Relaxed structures: MgSc2Br6

Sheets with different numbers of layers were taken from layered MgSc2Br6, stacked as in the bulk. Each sheet stands free in vacuum, and its atoms and in-plane lattice relaxed.

MgSc2Br6 (C2/m), relaxed in rVV10:
{"group": "C2/m", "cell": {"a": 14.371, "b": 3.795, "c": 9.206, "beta": 105.71}, "sites": [["Br", "4i", 0.0324, 0, 0.3045], ["Br", "4i", 0.1364, 0.5, 0.0337], ["Br", "4i", 0.1859, 0.5, 0.651], ["Mg", "2a", 0, 0, 0], ["Sc", "4i", 0.179, 0.5, 0.3538]]}

A sheet of MgSc2Br6 (C2/m), 1 layer, relaxed in r2SCAN+D3(BJ):
9
Lattice="10.084 -0.0033 0 -0.6983 3.6905 0 0 0 16.5463" pbc="T T F"
Br 4.306 0.815 6.514
Br 0.752 2.054 6.772
Br 7.209 3.275 6.765
Sc 3.109 2.5 8.249
Mg 0 0 8.273
Sc 6.276 1.188 8.298
Br 2.177 0.412 9.781
Br 8.634 1.634 9.774
Br 5.08 2.873 10.032

A sheet of MgSc2Br6 (C2/m), 1 layer, relaxed in rVV10:
9
Lattice="10.1846 -0.0031 0 -0.7051 3.7268 0 0 0 16.5463" pbc="T T F"
Br 4.35 0.823 6.491
Br 7.278 3.307 6.746
Br 0.762 2.074 6.753
Sc 3.139 2.524 8.249
Mg 0 0 8.273
Sc 6.341 1.2 8.298
Br 2.201 0.416 9.8
Br 8.717 1.649 9.793
Br 5.13 2.901 10.056

A sheet of MgSc2Br6 (C2/m), 2 layers, relaxed in r2SCAN+D3(BJ):
18
Lattice="10.0836 -0.0023 0 -0.6979 3.6884 0 0 0 22.8956" pbc="T T F"
Br 4.297 0.813 6.478
Br 0.74 2.05 6.748
Br 7.202 3.273 6.735
Sc 3.1 2.497 8.214
Mg 9.374 3.684 8.249
Sc 6.266 1.186 8.264
Br 2.171 0.411 9.748
Br 8.618 1.631 9.747
Br 5.069 2.869 9.989
Br 0.703 2.043 12.906
Br 4.299 0.813 13.148
Br 7.238 3.28 13.149
Sc 0.204 0.039 14.631
Mg 6.482 1.227 14.646
Sc 2.672 2.416 14.681
Br 5.033 2.862 16.148
Br 8.654 1.638 16.16
Br 2.174 0.411 16.418

A sheet of MgSc2Br6 (C2/m), 2 layers, relaxed in rVV10:
18
Lattice="10.1913 -0.0018 0 -0.7052 3.7269 0 0 0 22.8956" pbc="T T F"
Br 4.341 0.821 6.472
Br 0.747 2.071 6.747
Br 7.273 3.306 6.734
Sc 3.129 2.522 8.231
Sc 6.331 1.198 8.282
Mg 9.47 3.722 8.267
Br 2.195 0.415 9.786
Br 8.703 1.647 9.786
Br 5.119 2.899 10.03
Br 0.715 2.065 12.865
Br 4.344 0.822 13.11
Br 7.322 3.316 13.109
Sc 0.208 0.039 14.614
Mg 6.555 1.24 14.629
Sc 2.705 2.442 14.665
Br 5.087 2.893 16.149
Br 8.752 1.656 16.161
Br 2.199 0.416 16.424

A sheet of MgSc2Br6 (C2/m), 3 layers, relaxed in r2SCAN+D3(BJ):
27
Lattice="10.0851 -0.0023 0 -0.698 3.6889 0 0 0 29.2448" pbc="T T F"
Br 4.287 0.811 6.465
Br 0.73 2.049 6.736
Br 7.193 3.272 6.723
Sc 3.091 2.495 8.201
Mg 9.365 3.683 8.237
Sc 6.257 1.184 8.251
Br 2.163 0.409 9.734
Br 8.609 1.629 9.734
Br 5.061 2.868 9.975
Br 0.693 2.042 12.873
Br 4.292 0.812 13.119
Br 7.226 3.278 13.126
Sc 0.195 0.037 14.597
Mg 6.471 1.224 14.622
Sc 2.663 2.414 14.648
Br 8.651 1.637 16.126
Br 5.018 2.86 16.119
Br 2.164 0.409 16.372
Br 7.184 3.27 19.27
Br 4.333 0.82 19.511
Br 0.694 2.042 19.51
Sc 6.685 1.265 20.994
Mg 2.879 2.455 21.007
Sc 9.153 3.642 21.044
Br 2.128 0.403 22.509
Br 5.051 2.866 22.522
Br 8.655 1.638 22.78

A sheet of MgSc2Br6 (C2/m), 3 layers, relaxed in rVV10:
27
Lattice="10.192 -0.0013 0 -0.705 3.726 0 0 0 29.2448" pbc="T T F"
Br 4.333 0.82 6.45
Br 0.738 2.069 6.727
Br 7.265 3.304 6.714
Sc 3.121 2.52 8.21
Mg 9.462 3.72 8.247
Sc 6.322 1.196 8.262
Br 2.187 0.414 9.765
Br 8.694 1.645 9.767
Br 5.11 2.897 10.011
Br 0.703 2.063 12.846
Br 4.335 0.82 13.097
Br 7.306 3.312 13.102
Sc 0.196 0.037 14.596
Mg 6.54 1.237 14.622
Sc 2.692 2.439 14.649
Br 8.745 1.655 16.148
Br 5.069 2.889 16.143
Br 2.184 0.413 16.399
Br 7.265 3.304 19.234
Br 4.386 0.83 19.478
Br 0.701 2.062 19.48
Sc 6.758 1.279 20.983
Mg 2.913 2.481 20.998
Sc 9.254 3.681 21.035
Br 2.15 0.407 22.518
Br 5.11 2.897 22.531
Br 8.747 1.655 22.794
